Relaxed structures: TaWS3Te

A uniaxial stress strained TaWS3Te along [1-100]. Positive strain is tensile. Indices refer to the conventional cell of the ordered crystal (P3m1). The atoms and the rest of the lattice relaxed, so that the only stress is the imposed one.

TaWS3Te (P3m1), relaxed in rVV10:
{"group": "P3m1", "cell": {"a": 3.383, "c": 12.732}, "sites": [["S", "1b", "1/3", "2/3", 0.885], ["S", "1c", "2/3", "1/3", 0.1203], ["S", "1c", "2/3", "1/3", 0.3665], ["Ta", "1b", "1/3", "2/3", 0.2431], ["Te", "1b", "1/3", "2/3", 0.6159], ["W", "1c", "2/3", "1/3", 0.7692]]}

TaWS3Te (P3m1), relaxed in HSE06+D3(BJ):
{"group": "P3m1", "cell": {"a": 3.28, "c": 12.163}, "sites": [["S", "1b", "1/3", "2/3", 0.8881], ["S", "1c", "2/3", "1/3", 0.1169], ["S", "1c", "2/3", "1/3", 0.3716], ["Ta", "1b", "1/3", "2/3", 0.244], ["Te", "1b", "1/3", "2/3", 0.6111], ["W", "1c", "2/3", "1/3", 0.7683]]}

TaWS3Te (P3m1), +1% uniaxial strain along [1-100], relaxed in r2SCAN+D3(BJ):
{"group": "Cm", "cell": {"a": 5.832, "b": 3.326, "c": 12.626, "beta": 90.02}, "sites": [["S", "2a", 0.1652, 0.5, 0.1167], ["S", "2a", 0.3345, 0, 0.6342], ["S", "2a", 0.3347, 0, 0.8784], ["Ta", "2a", 0.1672, 0.5, 0.7566], ["Te", "2a", 0.1656, 0.5, 0.3826], ["W", "2a", 0.3329, 0, 0.2315]]}

TaWS3Te (P3m1), +1% uniaxial strain along [1-100], relaxed in rVV10:
{"group": "Cm", "cell": {"a": 5.919, "b": 3.375, "c": 12.711, "beta": 90.04}, "sites": [["S", "2a", 0.1648, 0.5, 0.1152], ["S", "2a", 0.3347, 0, 0.6336], ["S", "2a", 0.3351, 0, 0.8796], ["Ta", "2a", 0.1675, 0.5, 0.7569], ["Te", "2a", 0.1654, 0.5, 0.3839], ["W", "2a", 0.3326, 0, 0.2308]]}

TaWS3Te (P3m1), +1% uniaxial strain along [1-100], relaxed in HSE06+D3(BJ):
{"group": "Cm", "cell": {"a": 5.737, "b": 3.273, "c": 12.146, "beta": 90.02}, "sites": [["S", "2a", 0.1653, 0.5, 0.1122], ["S", "2a", 0.3344, 0, 0.6286], ["S", "2a", 0.3347, 0, 0.8828], ["Ta", "2a", 0.1671, 0.5, 0.756], ["Te", "2a", 0.1656, 0.5, 0.3886], ["W", "2a", 0.3329, 0, 0.2317]]}

TaWS3Te (P3m1), +2% uniaxial strain along [1-100], relaxed in r2SCAN+D3(BJ):
{"group": "Cm", "cell": {"a": 5.89, "b": 3.319, "c": 12.61, "beta": 90.03}, "sites": [["S", "2a", 0.1638, 0.5, 0.1169], ["S", "2a", 0.3357, 0, 0.6344], ["S", "2a", 0.336, 0, 0.8782], ["Ta", "2a", 0.1678, 0.5, 0.7566], ["Te", "2a", 0.1644, 0.5, 0.3823], ["W", "2a", 0.3324, 0, 0.2314]]}

TaWS3Te (P3m1), +2% uniaxial strain along [1-100], relaxed in rVV10:
{"group": "Cm", "cell": {"a": 5.977, "b": 3.368, "c": 12.691, "beta": 90.06}, "sites": [["S", "2a", 0.1633, 0.5, 0.1154], ["S", "2a", 0.3359, 0, 0.6338], ["S", "2a", 0.3365, 0, 0.8794], ["Ta", "2a", 0.1681, 0.5, 0.7569], ["Te", "2a", 0.1642, 0.5, 0.3837], ["W", "2a", 0.3321, 0, 0.2308]]}

TaWS3Te (P3m1), +2% uniaxial strain along [1-100], relaxed in HSE06+D3(BJ):
{"group": "Cm", "cell": {"a": 5.794, "b": 3.267, "c": 12.134, "beta": 90.04}, "sites": [["S", "2a", 0.164, 0.5, 0.1125], ["S", "2a", 0.3355, 0, 0.6288], ["S", "2a", 0.3359, 0, 0.8826], ["Ta", "2a", 0.1675, 0.5, 0.756], ["Te", "2a", 0.1646, 0.5, 0.3883], ["W", "2a", 0.3326, 0, 0.2317]]}

TaWS3Te (P3m1), +3% uniaxial strain along [1-100], relaxed in r2SCAN+D3(BJ):
{"group": "Cm", "cell": {"a": 5.947, "b": 3.312, "c": 12.594, "beta": 90.03}, "sites": [["S", "2a", 0.1626, 0.5, 0.1172], ["S", "2a", 0.3367, 0, 0.6346], ["S", "2a", 0.3371, 0, 0.8781], ["Ta", "2a", 0.1682, 0.5, 0.7567], ["Te", "2a", 0.1633, 0.5, 0.3821], ["W", "2a", 0.332, 0, 0.2314]]}

TaWS3Te (P3m1), +3% uniaxial strain along [1-100], relaxed in rVV10:
{"group": "Cm", "cell": {"a": 6.036, "b": 3.361, "c": 12.67, "beta": 90.07}, "sites": [["S", "2a", 0.1619, 0.5, 0.1156], ["S", "2a", 0.337, 0, 0.6339], ["S", "2a", 0.3378, 0, 0.8793], ["Ta", "2a", 0.1687, 0.5, 0.757], ["Te", "2a", 0.163, 0.5, 0.3835], ["W", "2a", 0.3315, 0, 0.2307]]}

TaWS3Te (P3m1), +3% uniaxial strain along [1-100], relaxed in HSE06+D3(BJ):
{"group": "Cm", "cell": {"a": 5.851, "b": 3.261, "c": 12.12, "beta": 90.05}, "sites": [["S", "2a", 0.1626, 0.5, 0.1128], ["S", "2a", 0.3366, 0, 0.6291], ["S", "2a", 0.3372, 0, 0.8825], ["Ta", "2a", 0.1679, 0.5, 0.7561], ["Te", "2a", 0.1636, 0.5, 0.388], ["W", "2a", 0.3321, 0, 0.2316]]}

TaWS3Te (P3m1), +3% uniaxial strain along [1-100], other dimensions held, relaxed in r2SCAN+D3(BJ):
{"group": "Cm", "cell": {"a": 5.947, "b": 3.334, "c": 12.642, "beta": 90.0}, "sites": [["S", "2a", 0.1635, 0.5, 0.118], ["S", "2a", 0.3362, 0, 0.6351], ["S", "2a", 0.3363, 0, 0.8774], ["Ta", "2a", 0.1679, 0.5, 0.7566], ["Te", "2a", 0.1638, 0.5, 0.3814], ["W", "2a", 0.3323, 0, 0.2316]]}

TaWS3Te (P3m1), +3% uniaxial strain along [1-100], other dimensions held, relaxed in rVV10:
{"group": "Cm", "cell": {"a": 6.036, "b": 3.383, "c": 12.731, "beta": 90.0}, "sites": [["S", "2a", 0.1633, 0.5, 0.1166], ["S", "2a", 0.3363, 0, 0.6345], ["S", "2a", 0.3365, 0, 0.8785], ["Ta", "2a", 0.1681, 0.5, 0.7569], ["Te", "2a", 0.1637, 0.5, 0.3827], ["W", "2a", 0.3322, 0, 0.2309]]}

TaWS3Te (P3m1), +3% uniaxial strain along [1-100], other dimensions held, relaxed in HSE06+D3(BJ):
{"group": "Cm", "cell": {"a": 5.851, "b": 3.28, "c": 12.161, "beta": 90.0}, "sites": [["S", "2a", 0.1636, 0.5, 0.1136], ["S", "2a", 0.3361, 0, 0.6295], ["S", "2a", 0.3363, 0, 0.8817], ["Ta", "2a", 0.1677, 0.5, 0.7559], ["Te", "2a", 0.1639, 0.5, 0.3875], ["W", "2a", 0.3324, 0, 0.2319]]}
